Relaxed structures: Si3GeSn2

A uniaxial stress strained Si3GeSn2 along [010]. Positive strain is tensile. Indices refer to the conventional cell of the ordered crystal (Imm2). The atoms and the rest of the lattice relaxed, so that the only stress is the imposed one.

Si3GeSn2 (Imm2), -1.5% uniaxial strain along [010], relaxed in PBEsol (VASP):
{"group": "Imm2", "cell": {"a": 4.077, "b": 4.087, "c": 17.721}, "sites": [["Ge", "2b", 0, 0.5, 0.1617], ["Si", "2a", 0, 0, 0.2371], ["Si", "2a", 0, 0, 0.5858], ["Si", "2b", 0, 0.5, 0.5144], ["Sn", "2a", 0, 0, 0.9272], ["Sn", "2b", 0, 0.5, 0.8239]]}

Si3GeSn2 (Imm2), +1.5% uniaxial strain along [010], relaxed in PBEsol (VASP):
{"group": "Imm2", "cell": {"a": 4.065, "b": 4.201, "c": 17.539}, "sites": [["Ge", "2a", 0, 0, 0.8393], ["Si", "2a", 0, 0, 0.4863], ["Si", "2b", 0, 0.5, 0.2622], ["Si", "2b", 0, 0.5, 0.9133], ["Sn", "2a", 0, 0, 0.1774], ["Sn", "2b", 0, 0.5, 0.5715]]}

Si3GeSn2 (Imm2), +3% uniaxial strain along [010], relaxed in PBEsol (VASP):
{"group": "Imm2", "cell": {"a": 4.043, "b": 4.263, "c": 17.466}, "sites": [["Ge", "2b", 0, 0.5, 0.84], ["Si", "2a", 0, 0, 0.262], ["Si", "2a", 0, 0, 0.9126], ["Si", "2b", 0, 0.5, 0.4865], ["Sn", "2a", 0, 0, 0.5706], ["Sn", "2b", 0, 0.5, 0.1784]]}

Si3GeSn2 (Imm2), +3% uniaxial strain along [010], other dimensions held, relaxed in PBEsol (VASP):
{"group": "Imm2", "cell": {"a": 4.08, "b": 4.263, "c": 17.621}, "sites": [["Ge", "2b", 0, 0.5, 0.8395], ["Si", "2a", 0, 0, 0.262], ["Si", "2a", 0, 0, 0.913], ["Si", "2b", 0, 0.5, 0.4865], ["Sn", "2a", 0, 0, 0.5711], ["Sn", "2b", 0, 0.5, 0.1778]]}
